Relaxed structures: CaPtSn

Films of CaPtSn with (10-10) faces were cut to different thicknesses. Each has the bulk's composition, and bare surfaces. Indices refer to the conventional cell of the ordered crystal (P-62m). The in-plane lattice was held at the bulk's, and all atoms relaxed.

CaPtSn (P-62m), relaxed in PBEsol:
{"group": "P-62m", "cell": {"a": 7.346, "c": 4.157}, "sites": [["Ca", "3g", 0, 0.591, 0.5], ["Pt", "1b", 0, 0, 0.5], ["Pt", "2c", "1/3", "2/3", 0], ["Sn", "3f", 0, 0.2557, 0]]}

The (10-10) surface of CaPtSn (P-62m), 6.4 Å film, relaxed in r2SCAN:
9
Lattice="7.4022 0 0 0 4.1854 0 0 0 18.2032" pbc="T T F"
Ca 5.367 0 6.618
Pt 7.382 2.093 7.274
Sn 2.718 2.093 7.421
Ca 0.693 0 9.102
Pt 3.649 0 9.102
Sn 5.436 2.093 9.102
Sn 2.718 2.093 10.782
Pt 7.382 2.093 10.929
Ca 5.367 0 11.585

The (10-10) surface of CaPtSn (P-62m), 6.4 Å film, relaxed in PBEsol:
9
Lattice="7.3464 0 0 0 4.1558 0 0 0 18.2032" pbc="T T F"
Ca 5.336 0 6.63
Pt 7.329 2.078 7.278
Sn 2.694 2.078 7.422
Ca 0.678 0 9.102
Pt 3.614 0 9.102
Sn 5.396 2.078 9.102
Sn 2.694 2.078 10.781
Pt 7.329 2.078 10.925
Ca 5.336 0 11.574

The (10-10) surface of CaPtSn (P-62m), 12.7 Å film, relaxed in r2SCAN:
18
Lattice="7.4022 0 0 0 4.1854 0 0 0 24.5652" pbc="T T F"
Ca 5.363 0 6.577
Pt 0.004 2.093 7.241
Sn 2.789 2.093 7.315
Ca 0.691 0 9.08
Pt 3.67 0 9.094
Sn 5.505 2.093 9.133
Sn 2.727 2.093 10.679
Pt 7.371 2.093 11.221
Ca 5.189 0 11.727
Ca 1.488 0 12.838
Pt 3.67 2.093 13.344
Sn 6.428 2.093 13.886
Sn 1.804 2.093 15.432
Ca 4.393 0 15.485
Pt 7.371 0 15.471
Sn 6.49 2.093 17.25
Pt 3.706 2.093 17.324
Ca 1.662 0 17.988

The (10-10) surface of CaPtSn (P-62m), 12.7 Å film, relaxed in PBEsol:
18
Lattice="7.3464 0 0 0 4.1558 0 0 0 24.5652" pbc="T T F"
Ca 5.345 0 6.62
Pt 0.014 2.078 7.274
Sn 2.763 2.078 7.351
Ca 0.676 0 9.116
Pt 3.64 0 9.107
Sn 5.468 2.078 9.159
Sn 2.699 2.078 10.692
Pt 7.31 2.078 11.236
Ca 5.143 0 11.729
Ca 1.47 0 12.836
Pt 3.637 2.078 13.329
Sn 6.373 2.078 13.874
Ca 4.349 0 15.449
Sn 1.795 2.078 15.406
Pt 7.313 0 15.458
Sn 6.436 2.078 17.214
Pt 3.687 2.078 17.291
Ca 1.672 0 17.945

The (10-10) surface of CaPtSn (P-62m), 19.1 Å film, relaxed in r2SCAN:
27
Lattice="7.4022 0 0 0 4.1854 0 0 0 30.9273" pbc="T T F"
Ca 5.376 0 6.553
Pt 0.017 2.093 7.222
Sn 2.809 2.093 7.277
Ca 0.705 0 9.057
Pt 3.68 0 9.07
Sn 5.518 2.093 9.112
Sn 2.724 2.093 10.663
Pt 7.376 2.093 11.197
Ca 5.188 0 11.695
Ca 1.497 0 12.828
Pt 3.683 2.093 13.336
Sn 6.452 2.093 13.833
Ca 4.356 0 15.464
Pt 7.371 0 15.464
Sn 1.852 2.093 15.464
Sn 6.452 2.093 17.095
Pt 3.683 2.093 17.591
Ca 1.497 0 18.099
Ca 5.188 0 19.233
Pt 7.376 2.093 19.73
Sn 2.724 2.093 20.264
Sn 5.518 2.093 21.815
Ca 0.705 0 21.87
Pt 3.68 0 21.857
Pt 0.017 2.093 23.705
Sn 2.809 2.093 23.651
Ca 5.376 0 24.374

The (10-10) surface of CaPtSn (P-62m), 19.1 Å film, relaxed in PBEsol:
27
Lattice="7.3464 0 0 0 4.1558 0 0 0 30.9273" pbc="T T F"
Ca 5.362 0 6.617
Pt 0.032 2.078 7.279
Sn 2.787 2.078 7.326
Ca 0.696 0 9.114
Pt 3.654 0 9.107
Sn 5.484 2.078 9.16
Sn 2.701 2.078 10.7
Pt 7.32 2.078 11.233
Ca 5.143 0 11.724
Ca 1.481 0 12.851
Pt 3.645 2.078 13.346
Sn 6.392 2.078 13.842
Ca 4.312 0 15.464
Pt 7.307 0 15.464
Sn 1.837 2.078 15.464
Sn 6.392 2.078 17.085
Pt 3.645 2.078 17.581
Ca 1.481 0 18.076
Ca 5.143 0 19.203
Pt 7.32 2.078 19.694
Sn 2.701 2.078 20.227
Ca 0.696 0 21.813
Pt 3.654 0 21.82
Sn 5.484 2.078 21.768
Pt 0.032 2.078 23.648
Sn 2.787 2.078 23.602
Ca 5.362 0 24.31
